Relaxed structures: Ba4Mg5La

Films of Ba4Mg5La with (110) faces were cut to different thicknesses. Each has the bulk's composition, and bare surfaces. Indices refer to the conventional cell of the ordered crystal (P4/mmm). The in-plane lattice was held at the bulk's, and all atoms relaxed.

The (110) surface of Ba4Mg5La (P4/mmm), 5.9 Å film, relaxed in r2SCAN:
20
Lattice="21.6659 0 0 0 6.0496 0 0 0 15.9587" pbc="T T F"
Mg 1.67 0 6.195
Mg 19.996 0 6.195
Ba 8.567 3.025 6.21
Ba 13.099 3.025 6.21
Ba 3.922 3.025 6.482
Ba 17.744 3.025 6.482
Mg 6.398 0 6.942
Mg 15.268 0 6.942
Mg 10.833 0 7.021
La 0 3.025 7.048
La 0 0 8.911
Mg 10.833 3.025 8.938
Mg 6.398 3.025 9.017
Mg 15.268 3.025 9.017
Ba 3.922 0 9.477
Ba 17.744 0 9.477
Ba 8.567 0 9.748
Ba 13.099 0 9.748
Mg 1.67 3.025 9.764
Mg 19.996 3.025 9.764

The (110) surface of Ba4Mg5La (P4/mmm), 5.9 Å film, relaxed in PBEsol:
20
Lattice="21.2218 0 0 0 5.9164 0 0 0 15.9587" pbc="T T F"
Mg 1.669 0 6.207
Mg 19.553 0 6.207
Ba 8.384 2.958 6.249
Ba 12.838 2.958 6.249
Ba 3.842 2.958 6.521
Ba 17.38 2.958 6.521
Mg 6.246 0 6.945
Mg 14.976 0 6.945
Mg 10.611 0 7.025
La 0 2.958 7.088
La 0 0 8.871
Mg 10.611 2.958 8.933
Mg 6.246 2.958 9.014
Mg 14.976 2.958 9.014
Ba 3.842 0 9.437
Ba 17.38 0 9.437
Ba 8.384 0 9.71
Ba 12.838 0 9.71
Mg 1.669 2.958 9.752
Mg 19.553 2.958 9.752

The (110) surface of Ba4Mg5La (P4/mmm), 8.9 Å film, relaxed in r2SCAN:
30
Lattice="21.6659 0 0 0 6.0496 0 0 0 18.9174" pbc="T T F"
Ba 4.059 3.025 6.289
Ba 17.607 3.025 6.289
Ba 8.578 3.025 6.369
Ba 13.088 3.025 6.369
Mg 1.705 0 6.604
Mg 6.374 0 6.624
Mg 15.292 0 6.624
Mg 19.961 0 6.604
Mg 10.833 0 6.659
La 0 3.025 6.81
La 0 0 9.459
Ba 4.088 0 9.459
Ba 8.593 0 9.459
Ba 13.073 0 9.459
Ba 17.577 0 9.459
Mg 2 3.025 9.459
Mg 6.293 3.025 9.459
Mg 10.833 3.025 9.459
Mg 15.373 3.025 9.459
Mg 19.666 3.025 9.459
La 0 3.025 12.107
Mg 1.705 0 12.313
Mg 6.374 0 12.294
Mg 10.833 0 12.258
Mg 15.292 0 12.294
Mg 19.961 0 12.313
Ba 8.578 3.025 12.548
Ba 13.088 3.025 12.548
Ba 4.059 3.025 12.628
Ba 17.607 3.025 12.628

The (110) surface of Ba4Mg5La (P4/mmm), 8.9 Å film, relaxed in PBEsol:
30
Lattice="21.2218 0 0 0 5.9164 0 0 0 18.9174" pbc="T T F"
Ba 3.981 2.958 6.329
Ba 17.24 2.958 6.329
Ba 8.404 2.958 6.404
Ba 12.818 2.958 6.404
Mg 1.716 0 6.662
Mg 6.234 0 6.688
Mg 10.611 0 6.704
Mg 14.988 0 6.688
Mg 19.506 0 6.662
La 0 2.958 6.847
La 0 0 9.459
Ba 4.024 0 9.459
Ba 8.417 0 9.459
Ba 12.805 0 9.459
Ba 17.198 0 9.459
Mg 1.974 2.958 9.459
Mg 6.164 2.958 9.459
Mg 10.611 2.958 9.459
Mg 15.058 2.958 9.459
Mg 19.248 2.958 9.459
La 0 2.958 12.071
Mg 6.234 0 12.229
Mg 10.611 0 12.214
Mg 14.988 0 12.229
Mg 1.716 0 12.255
Mg 19.506 0 12.255
Ba 8.404 2.958 12.513
Ba 12.818 2.958 12.513
Ba 3.981 2.958 12.588
Ba 17.24 2.958 12.588

The (110) surface of Ba4Mg5La (P4/mmm), 11.8 Å film, relaxed in r2SCAN:
40
Lattice="21.6659 0 0 0 6.0496 0 0 0 21.8761" pbc="T T F"
Ba 8.581 3.025 6.118
Ba 13.085 3.025 6.118
Ba 4.035 3.025 6.191
Ba 17.63 3.025 6.191
Mg 1.682 0 6.721
Mg 6.422 0 6.723
Mg 15.244 0 6.723
Mg 19.984 0 6.721
La 0 3.025 6.692
Mg 10.833 0 6.764
Mg 6.401 3.025 9.007
Mg 10.833 3.025 8.986
Mg 15.265 3.025 9.007
Mg 1.902 3.025 9.338
Mg 19.764 3.025 9.338
Ba 4.152 0 9.493
Ba 17.514 0 9.493
Ba 8.607 0 9.572
Ba 13.058 0 9.572
La 0 0 9.67
La 0 3.025 12.206
Ba 8.607 3.025 12.304
Ba 13.058 3.025 12.304
Ba 4.152 3.025 12.383
Ba 17.514 3.025 12.383
Mg 1.902 0 12.539
Mg 19.764 0 12.539
Mg 6.401 0 12.869
Mg 10.833 0 12.89
Mg 15.265 0 12.869
Mg 10.833 3.025 15.112
La 0 0 15.184
Mg 1.682 3.025 15.155
Mg 6.422 3.025 15.153
Mg 15.244 3.025 15.153
Mg 19.984 3.025 15.155
Ba 4.035 0 15.686
Ba 17.63 0 15.686
Ba 8.581 0 15.759
Ba 13.085 0 15.759

The (110) surface of Ba4Mg5La (P4/mmm), 11.8 Å film, relaxed in PBEsol:
40
Lattice="21.2218 0 0 0 5.9164 0 0 0 21.8761" pbc="T T F"
Ba 8.413 2.958 6.227
Ba 12.809 2.958 6.227
Ba 3.963 2.958 6.295
Ba 17.259 2.958 6.295
Mg 1.702 0 6.801
Mg 6.285 0 6.796
Mg 10.611 0 6.82
Mg 14.937 0 6.796
Mg 19.52 0 6.801
La 0 2.958 6.797
Mg 6.266 2.958 9.098
Mg 10.611 2.958 9.1
Mg 14.956 2.958 9.098
Mg 1.898 2.958 9.404
Mg 19.324 2.958 9.404
Ba 4.088 0 9.525
Ba 17.134 0 9.525
Ba 8.437 0 9.595
Ba 12.784 0 9.595
La 0 0 9.662
La 0 2.958 12.214
Ba 8.437 2.958 12.282
Ba 12.784 2.958 12.282
Ba 4.088 2.958 12.351
Ba 17.134 2.958 12.351
Mg 1.898 0 12.473
Mg 19.324 0 12.473
Mg 6.266 0 12.778
Mg 10.611 0 12.776
Mg 14.956 0 12.778
La 0 0 15.079
Mg 1.702 2.958 15.075
Mg 6.285 2.958 15.08
Mg 10.611 2.958 15.056
Mg 14.937 2.958 15.08
Mg 19.52 2.958 15.075
Ba 3.963 0 15.581
Ba 8.413 0 15.649
Ba 12.809 0 15.649
Ba 17.259 0 15.581
